Relaxed structures: Ta2NbMo3

The Nb and Ta atoms of Ta2NbMo3 were arranged in different patterns on the sites that they share. All patterns used one cell of 12 atoms with 6 of these sites, and the atoms and the lattice relaxed.

Ta2NbMo3 (P4/mmm), relaxed in PBEsol (VASP):
{"group": "P4/mmm", "cell": {"a": 3.193, "c": 9.604}, "sites": [["Mo", "1d", 0.5, 0.5, 0.5], ["Mo", "2h", 0.5, 0.5, 0.1662], ["Nb", "1a", 0, 0, 0], ["Ta", "2g", 0, 0, 0.3334]]}

Ta2NbMo3 (I4/mmm), I4/mmm order with 67% unlike pairs, relaxed in PBEsol (VASP):
{"group": "I4/mmm", "cell": {"a": 4.515, "c": 19.21}, "sites": [["Mo", "4d", 0, 0.5, 0.25], ["Mo", "8g", 0, 0.5, 0.0835], ["Nb", "4e", 0, 0, 0.3332], ["Ta", "2a", 0, 0, 0], ["Ta", "2b", 0, 0, 0.5], ["Ta", "4e", 0, 0, 0.1665]]}

Ta2NbMo3 (I4/mmm), I4/mmm order with 56% unlike pairs, relaxed in r2SCAN (VASP):
{"group": "I4/mmm", "cell": {"a": 4.549, "c": 19.347}, "sites": [["Mo", "4c", 0, 0.5, 0], ["Mo", "8g", 0, 0.5, 0.1666], ["Nb", "4e", 0, 0, 0.0836], ["Ta", "4e", 0, 0, 0.2505], ["Ta", "4e", 0, 0, 0.4169]]}

Ta2NbMo3 (I4/mmm), I4/mmm order with 56% unlike pairs, relaxed in PBEsol (VASP):
{"group": "I4/mmm", "cell": {"a": 4.515, "c": 19.209}, "sites": [["Mo", "4c", 0, 0.5, 0], ["Mo", "8g", 0, 0.5, 0.1666], ["Nb", "4e", 0, 0, 0.0835], ["Ta", "4e", 0, 0, 0.2504], ["Ta", "4e", 0, 0, 0.4168]]}
